Relaxed structures: SrCaAu4O8

The amount of Cl in SrCaAu4O8 was varied, by putting it in place of one O atom (site 2 of 2) in cells of 28 and 14 atoms. In each cell the atoms and the lattice relaxed.

Cl substituting for O (site 2 of 2) in SrCaAu4O8 (I-4), 6.25% Cl, spin-polarized, relaxed in PBEsol:
28
Lattice="-6.1318 0.0263 -0.0289 0.0263 -6.1461 -0.0123 0.0476 0.0203 10.2932" pbc="T T T"
Sr -0.223 -6.06 0.064
O -4.844 -4.042 0.46
O -1.19 -2.225 0.522
Au -3.108 -4.576 1.288
Au -2.928 -1.577 1.425
O -1.33 -5.078 2.129
O -4.782 -0.997 2.141
Ca -6.079 -3.04 2.56
O -4.067 -4.371 3.035
O -1.908 -1.746 3.167
Au -1.456 -6.073 3.883
Au -4.602 0.002 3.85
O -0.87 -4.315 4.648
O -5.19 -1.743 4.627
Sr -3.023 -3.024 5.101
O -4.326 -5.193 5.595
O -1.704 -0.856 5.662
Au -6.074 -4.596 6.384
Au 0.03 -1.529 6.429
O -4.353 -2.129 7.137
O -1.694 -4.025 7.227
Ca -2.942 -6.02 7.377
O -5.114 -4.939 8.113
O -0.936 -1.302 8.185
Au -4.577 -3.164 8.9
Au -1.462 -3.067 9.006
Cl -3.882 -1.087 9.673
O -2.173 -4.777 9.782

Cl substituting for O (site 2 of 2) in SrCaAu4O8 (I-4), 12.5% Cl, relaxed in PBEsol:
14
Lattice="6.1755 -0.0695 0.098 -0.0694 6.2174 0.0143 -2.9728 -3.0624 5.2051" pbc="T T T"
O 1.298 2.115 0.552
O 4.909 3.955 0.589
Au 3.035 1.533 1.402
Au 3.17 4.547 1.517
O 4.798 0.937 2.197
O 1.434 -1.054 2.292
Ca 0.076 3.167 2.29
O 2.071 1.74 3.152
O 4.177 4.255 3.244
Au -1.484 -0.062 3.899
Au 1.613 -0.027 4.01
Cl -0.808 2.056 4.689
O 0.954 -1.729 4.819
Sr 2.94 -3.006 5.292
